Relaxed structures: HfN

In HfN, every Hf atom was replaced by Mo or Ta. Each began in the structure of HfN, and the atoms and the lattice relaxed within its symmetry.

MoN (F-43m), unstable to distortion according to a learned potential, relaxed in PBEsol (Quantum ESPRESSO):
{"group": "F-43m", "cell": {"a": 4.599}, "sites": [["Mo", "4a", 0, 0, 0], ["N", "4d", 0.25, 0.25, 0.75]]}

TaN (F-43m), held on the lattice of HfN, relaxed in PBEsol (Quantum ESPRESSO):
{"group": "F-43m", "cell": {"a": 4.867}, "sites": [["N", "4c", 0.25, 0.25, 0.25], ["Ta", "4a", 0, 0, 0]]}
